Relaxed structures: InGa2Al3N6

In InGa2Al3N6, one Ga atom in 6 (site 1 of 2) was replaced by Fe or Cd. All runs used one cell of 36 atoms, in which the atoms and the lattice relaxed.

InGa2Al3N6 (P3m1), relaxed in PBEsol (VASP):
{"group": "P3m1", "cell": {"a": 3.199, "c": 15.643}, "sites": [["Al", "1b", "1/3", "2/3", 0.0048], ["Al", "1c", "2/3", "1/3", 0.1623], ["Al", "1c", "2/3", "1/3", 0.847], ["Ga", "1b", "1/3", "2/3", 0.3245], ["Ga", "1c", "2/3", "1/3", 0.4895], ["In", "1b", "1/3", "2/3", 0.6714], ["N", "1b", "1/3", "2/3", 0.1257], ["N", "1b", "1/3", "2/3", 0.4494], ["N", "1b", "1/3", "2/3", 0.8113], ["N", "1c", "2/3", "1/3", 0.2835], ["N", "1c", "2/3", "1/3", 0.6126], ["N", "1c", "2/3", "1/3", 0.9681]]}

Fe substituting for Ga (site 1 of 2) in InGa2Al3N6 (P3m1), 1 in 6, spin-polarized, relaxed in PBEsol (VASP):
{"group": "P31m", "cell": {"a": 5.543, "c": 15.64}, "sites": [["Al", "1a", 0, 0, 0.0047], ["Al", "2b", "1/3", "2/3", 0.0047], ["Al", "3c", 0, 0.3333, 0.847], ["Al", "3c", 0, 0.3333, 0.1625], ["Fe", "1a", 0, 0, 0.3237], ["Ga", "2b", "1/3", "2/3", 0.3248], ["Ga", "3c", 0, 0.3335, 0.4894], ["In", "1a", 0, 0, 0.6712], ["In", "2b", "1/3", "2/3", 0.6714], ["N", "1a", 0, 0, 0.1257], ["N", "1a", 0, 0, 0.4492], ["N", "1a", 0, 0, 0.8112], ["N", "2b", "1/3", "2/3", 0.1257], ["N", "2b", "1/3", "2/3", 0.4496], ["N", "2b", "1/3", "2/3", 0.8113], ["N", "3c", 0, 0.3333, 0.9681], ["N", "3c", 0, 0.3335, 0.6127], ["N", "3c", 0, 0.3363, 0.2835]]}

Cd substituting for Ga (site 1 of 2) in InGa2Al3N6 (P3m1), 1 in 6, spin-polarized, relaxed in PBEsol (VASP):
{"group": "P31m", "cell": {"a": 5.565, "c": 15.807}, "sites": [["Al", "1a", 0, 0, 0.0052], ["Al", "2b", "1/3", "2/3", 0.0024], ["Al", "3c", 0, 0.3312, 0.8472], ["Al", "3c", 0, 0.3393, 0.1596], ["Cd", "1a", 0, 0, 0.3241], ["Ga", "2b", "1/3", "2/3", 0.3255], ["Ga", "3c", 0, 0.3352, 0.4923], ["In", "1a", 0, 0, 0.6696], ["In", "2b", "1/3", "2/3", 0.6752], ["N", "1a", 0, 0, 0.1257], ["N", "1a", 0, 0, 0.4634], ["N", "1a", 0, 0, 0.8092], ["N", "2b", "1/3", "2/3", 0.1211], ["N", "2b", "1/3", "2/3", 0.4506], ["N", "2b", "1/3", "2/3", 0.8125], ["N", "3c", 0, 0.3313, 0.9666], ["N", "3c", 0, 0.339, 0.6154], ["N", "3c", 0, 0.3706, 0.2783]]}
